Relaxed structures: C14H16N2O6

In C14H16N2O6 at 4 GPa, every O atom was replaced by S or Se. Each began in the structure of C14H16N2O6, and the atoms and the lattice relaxed at 4 GPa within its symmetry.

C14H16N2O6 (P-1), at 4 GPa, relaxed in rVV10:
{"group": "P-1", "cell": {"a": 3.819, "b": 8.401, "c": 8.931, "alpha": 98.29, "beta": 96.53, "gamma": 93.28}, "sites": [["C", "2i", 0.0134, 0.9248, 0.743], ["C", "2i", 0.0314, 0.9104, 0.2085], ["C", "2i", 0.1247, 0.3395, 0.9581], ["C", "2i", 0.2161, 0.5929, 0.3829], ["C", "2i", 0.2456, 0.8244, 0.813], ["C", "2i", 0.2744, 0.8595, 0.3193], ["C", "2i", 0.3772, 0.9944, 0.4331], ["H", "2i", 0.0611, 0.414, 0.6646], ["H", "2i", 0.1529, 0.6353, 0.0427], ["H", "2i", 0.2203, 0.2328, 0.457], ["H", "2i", 0.2442, 0.623, 0.5079], ["H", "2i", 0.2495, 0.4024, 0.8765], ["H", "2i", 0.2673, 0.3729, 0.0726], ["H", "2i", 0.3265, 0.4784, 0.3474], ["H", "2i", 0.3954, 0.8799, 0.9227], ["N", "2i", 0.1992, 0.1213, 0.3941], ["O", "2i", 0.1526, 0.1673, 0.9215], ["O", "2i", 0.2879, 0.6823, 0.7568], ["O", "2i", 0.4195, 0.7134, 0.3186]]}

C14H16N2S6 (P-1), at 4 GPa, relaxed in r2SCAN+D3(BJ):
{"group": "P-1", "cell": {"a": 4.109, "b": 9.16, "c": 9.616, "alpha": 93.0, "beta": 99.73, "gamma": 95.8}, "sites": [["C", "2i", 0.0143, 0.9505, 0.733], ["C", "2i", 0.0433, 0.3521, 0.9538], ["C", "2i", 0.0679, 0.9096, 0.2231], ["C", "2i", 0.2303, 0.5741, 0.3865], ["C", "2i", 0.2512, 0.8698, 0.8042], ["C", "2i", 0.3115, 0.8695, 0.3316], ["C", "2i", 0.381, 0.9891, 0.4363], ["H", "2i", 0.0072, 0.5565, 0.3072], ["H", "2i", 0.1378, 0.3854, 0.0645], ["H", "2i", 0.1732, 0.604, 0.4899], ["H", "2i", 0.1837, 0.4176, 0.8881], ["H", "2i", 0.1874, 0.1907, 0.4503], ["H", "2i", 0.2206, 0.638, 0.0707], ["H", "2i", 0.3494, 0.4735, 0.3885], ["H", "2i", 0.3957, 0.9257, 0.9006], ["N", "2i", 0.1816, 0.0927, 0.3944], ["S", "2i", 0.1237, 0.1652, 0.9418], ["S", "2i", 0.3329, 0.7047, 0.7541], ["S", "2i", 0.4783, 0.2872, 0.6633]]}

C14H16N2S6 (P-1), at 4 GPa, relaxed in rVV10:
{"group": "P-1", "cell": {"a": 4.122, "b": 9.203, "c": 9.69, "alpha": 93.07, "beta": 99.72, "gamma": 95.7}, "sites": [["C", "2i", 0.0145, 0.9488, 0.7329], ["C", "2i", 0.0437, 0.3521, 0.9535], ["C", "2i", 0.0684, 0.9112, 0.2232], ["C", "2i", 0.2313, 0.574, 0.3857], ["C", "2i", 0.2509, 0.8675, 0.8042], ["C", "2i", 0.3116, 0.8707, 0.3312], ["C", "2i", 0.3812, 0.9896, 0.4363], ["H", "2i", 0.0063, 0.5566, 0.3071], ["H", "2i", 0.139, 0.3858, 0.0639], ["H", "2i", 0.1769, 0.6042, 0.4895], ["H", "2i", 0.1851, 0.4168, 0.8874], ["H", "2i", 0.186, 0.192, 0.4515], ["H", "2i", 0.2211, 0.6377, 0.0714], ["H", "2i", 0.3508, 0.473, 0.3867], ["H", "2i", 0.3948, 0.9227, 0.901], ["N", "2i", 0.1813, 0.0941, 0.3949], ["S", "2i", 0.1234, 0.1639, 0.9421], ["S", "2i", 0.3341, 0.7019, 0.7536], ["S", "2i", 0.476, 0.2866, 0.6649]]}

C14H16N2Se6 (P-1), at 4 GPa, relaxed in r2SCAN+D3(BJ):
{"group": "P-1", "cell": {"a": 4.217, "b": 9.475, "c": 9.767, "alpha": 92.24, "beta": 100.32, "gamma": 95.58}, "sites": [["C", "2i", 0.0148, 0.9565, 0.729], ["C", "2i", 0.0407, 0.3582, 0.9557], ["C", "2i", 0.0743, 0.9101, 0.2285], ["C", "2i", 0.2284, 0.5661, 0.3817], ["C", "2i", 0.2513, 0.88, 0.7994], ["C", "2i", 0.3172, 0.8733, 0.3349], ["C", "2i", 0.382, 0.9882, 0.4376], ["H", "2i", 0.0289, 0.548, 0.2945], ["H", "2i", 0.1057, 0.3883, 0.0661], ["H", "2i", 0.1506, 0.5974, 0.4773], ["H", "2i", 0.1817, 0.1816, 0.4483], ["H", "2i", 0.2, 0.4196, 0.8988], ["H", "2i", 0.2133, 0.6321, 0.0825], ["H", "2i", 0.3493, 0.4701, 0.3935], ["H", "2i", 0.3974, 0.9341, 0.8926], ["N", "2i", 0.1781, 0.086, 0.396], ["Se", "2i", 0.1236, 0.1632, 0.9505], ["Se", "2i", 0.3432, 0.7071, 0.7484], ["Se", "2i", 0.4515, 0.289, 0.6602]]}

C14H16N2Se6 (P-1), at 4 GPa, relaxed in rVV10:
{"group": "P-1", "cell": {"a": 4.204, "b": 9.568, "c": 9.884, "alpha": 92.57, "beta": 100.3, "gamma": 95.55}, "sites": [["C", "2i", 0.0152, 0.9554, 0.7292], ["C", "2i", 0.0356, 0.3584, 0.9556], ["C", "2i", 0.0749, 0.9115, 0.2287], ["C", "2i", 0.2286, 0.5658, 0.382], ["C", "2i", 0.2509, 0.8789, 0.7998], ["C", "2i", 0.3171, 0.8745, 0.3347], ["C", "2i", 0.3821, 0.9886, 0.4376], ["H", "2i", 0.0253, 0.5472, 0.2957], ["H", "2i", 0.1092, 0.3901, 0.0651], ["H", "2i", 0.1529, 0.5976, 0.4779], ["H", "2i", 0.1801, 0.1822, 0.4489], ["H", "2i", 0.1901, 0.4184, 0.8957], ["H", "2i", 0.2227, 0.6337, 0.0797], ["H", "2i", 0.3521, 0.4702, 0.3928], ["H", "2i", 0.3972, 0.9324, 0.8931], ["N", "2i", 0.1777, 0.0868, 0.396], ["Se", "2i", 0.1253, 0.1627, 0.9514], ["Se", "2i", 0.3457, 0.7049, 0.7483], ["Se", "2i", 0.4471, 0.2885, 0.6615]]}
